Crystal record: Sc2Hf3ZrZn6 (I4mm)

Sc2Hf3ZrZn6 was modelled from ScZr2Zn3 (P4/mmm) by replacing 75% of the Zr by Hf in an ordered pattern.

How was it computed?
Structure relaxed by r2SCAN in our DFT code. Relaxed separately: the hybrid HSE06 (our DFT code), PBEsol (our DFT code) and the machine-learned potential PET-MAD-S 1.6.

Computing times, on virtual CPUs of a shared AMD EPYC server
Method | k-points | One run
r2SCAN (our DFT code) | 7×7×7 | 2 min on 1 CPU
r2SCAN (VASP) | 7×7×7 | not given
PBEsol (our DFT code) | 7×7×7 | 74 s on 1 CPU
r2SCAN+SOC (our DFT code) | 7×7×7 | 4.1 min on 2 CPUs
HSE06 (our DFT code) | 7×7×7 | 78 s on 16 CPUs
HSE12s (our DFT code) | 7×7×7 | 2.3 min on 16 CPUs
PET-MAD-S 1.6 | n/a | under 1 s on 1 CPU
One run is the wall time to compute the 12-atom cell from scratch, at fixed geometry with those k-points, plus any analysis of its bands, orbitals and charges, which differs between methods.

HSE06 tends to make a metal's bands too wide and its moments too large, so a GGA is often nearer to measurement. The density of states is a broadened average over interpolated bands, and can be 20% or more from the value at the Fermi level itself.

What does the calculation predict?
Property | r2SCAN | HSE06 | PBEsol | PET-MAD-S 1.6
Formation energy (eV/atom) | −0.303 | −0.271 | −0.280 | −0.307
Volume per atom (Å³) | 17.99 | 18.33 | 17.56 | 18.03
Bulk modulus (GPa) | n/a | n/a | n/a | 96
Density of states within 0.4 eV of E_F (states/eV per atom) | 0.62 | 0.47 | 0.70 | n/a

It has no band gap in r2SCAN, and the states at the Fermi level are mainly Hf d and Sc d. It has none in HSE06 or HSE12s either.

What is known of its stability?
At 0 K, PET-MAD-S 1.6 finds no imaginary vibration in a supercell of 48 atoms.

Where are the atoms?
data_Sc2Hf3ZrZn6
_symmetry_space_group_name_H-M 'I4mm'
_symmetry_Int_Tables_number 107
_cell_length_a 4.657
_cell_length_b 4.657
_cell_length_c 19.908
_cell_angle_alpha 90
_cell_angle_beta 90
_cell_angle_gamma 90
loop_
_atom_site_label
_atom_site_fract_x
_atom_site_fract_y
_atom_site_fract_z
Sc1 0 0 0.0013
Sc2 0 0 0.4992
Zn1 0 0.5 0.2487
Zn2 0 0.5 0.0841
Zn3 0 0.5 0.4172
Hf1 0 0 0.1677
Hf2 0 0 0.6659
Hf3 0 0 0.3329
Zr1 0 0 0.8329